Computed properties of Mg2Sn5ZnO8 (P4mm)

The starting structure is that of SnO (P4/nmm), with 1/4 of the Sn replaced by Mg and 1/8 of the Sn replaced by Zn in one ordered arrangement.

The geometry is from rev-vdW-DF2 (VASP, 520 eV cutoff) under symmetry constraints. Single-point runs followed with the hybrid HSE06 (VASP), r2SCAN+rVV10 (VASP) and TM (VASP).

Computing times, on virtual CPUs of a shared Intel Xeon server
Method | k-points | One run
rev-vdW-DF2 (VASP) | 8×8×2 | 94 s on 16 CPUs
r2SCAN+rVV10 (VASP) | 8×8×2 | 5.5 min on 8 CPUs
TM (VASP) | 8×8×2 | 42 min on 6 CPUs
r2SCAN0 (VASP) | 4×4×1 | 5.4 min on 16 CPUs
HSE06 (VASP) | 4×4×1 | 6.5 min on 16 CPUs
One run is the wall time to compute the 16-atom cell from scratch, at fixed geometry with those k-points, plus any analysis of its bands, orbitals and charges, which differs between methods.

A machine-learned potential finds that this structure, once disturbed, distorts and gains at least 99 meV per atom. TM is Tao and Mo's meta-GGA, which comes from an expansion of the density matrix. TM typically makes a semiconductor's gap 1.0 eV too narrow.

Property | Method and value
Band gap (eV) | rev-vdW-DF2 gives 0.92, HSE06 gives 1.38, r2SCAN+rVV10 gives 1.00, TM gives 0.76
Formation energy (eV/atom) | rev-vdW-DF2 gives −1.671
Volume per atom (Å³) | rev-vdW-DF2 gives 16.55
Harmonic-mean electron mass (m_e) | r2SCAN+rVV10 gives 0.466
Harmonic-mean hole mass (m_e) | r2SCAN+rVV10 gives 1.50

In rev-vdW-DF2 the gap is direct; the valence edge is mainly O p; the conduction edge is mainly Sn p. r2SCAN0 typically makes a semiconductor's gap 0.7 eV too wide. The hybrid r2SCAN0 in the program VASP disagrees on the band gap, giving 2.07 eV.

The crystal is tetragonal (P4mm). Its primitive cell in extended XYZ format, in Å:
16
Lattice="3.9047 0 0 0 3.9047 0 0 0 17.3663" pbc="T T T"
O 1.952 0 0.175
O 0 1.952 0.175
O 1.952 0 4.942
O 0 1.952 4.942
O 1.952 0 8.267
O 0 1.952 8.267
O 1.952 0 12.759
O 0 1.952 12.759
Mg 0 0 5.393
Mg 1.952 1.952 8.059
Zn 0 0 8.658
Sn 0 0 1.339
Sn 1.952 1.952 3.84
Sn 1.952 1.952 11.635
Sn 0 0 13.927
Sn 1.952 1.952 16.425

Mg has 4 O at 1.96 to 2.00 Å; Zn has 4 O at 1.99 Å; Sn has 4 O at 2.24 to 2.27 Å.